Crystal record: InGa4Al (C2/m)

The starting structure is a calculated one from the Alexandria database (agm005863272).

Structure relaxed by PBEsol in our DFT code. Relaxed separately: the machine-learned potential PET-OMat-S.

Computing times, on virtual CPUs of a shared AMD EPYC server
Method | k-points | One run
PBEsol (our DFT code) | 10×10×5 | 43 s on 1 CPU
r2SCAN (VASP) | 10×10×5 | not given
HSE06 (our DFT code) | 10×10×5 | 50 s on 8 CPUs
PET-OMat-S | n/a | under 1 s on 1 CPU
One run is the wall time to compute the 6-atom cell from scratch, at fixed geometry with those k-points, plus any analysis of its bands, orbitals and charges, which differs between methods.

PBEsol: This metal's shear constants change too much with the k-mesh or smearing to give. The density of states is a broadened average over interpolated bands, and can be 20% or more from the value at the Fermi level itself.

Property | Method and value
Formation energy (eV/atom) | PBEsol gives 0.056, PET-OMat-S gives 0.055
Volume per atom (Å³) | PBEsol gives 19.43, PET-OMat-S gives 20.66
Density of states at E_F (states/eV per atom) | PBEsol gives 0.40
Highest phonon at Γ (cm⁻¹) | PBEsol gives 237, PET-OMat-S gives 224

It has no band gap in PBEsol. It has none in HSE06 either. With 13×13×7 k-points in place of 10×10×5, PBEsol gives a density of states at E_F of 0.36 states/eV per atom.

At 0 K, PET-OMat-S finds almost no stiffness against one strain. In PBEsol it is unstable against its elements.

The crystal is monoclinic, C2/m (No. 12), with a = 6.863 Å, b = 4.807 Å, c = 7.162 Å, β = 99.4°. Its sites are Al 2c (0, 0, 1/2); Ga 4i (0.676, 0, 0.217), 4i (0.341, 0, 0.346); In 2a (0, 0, 0).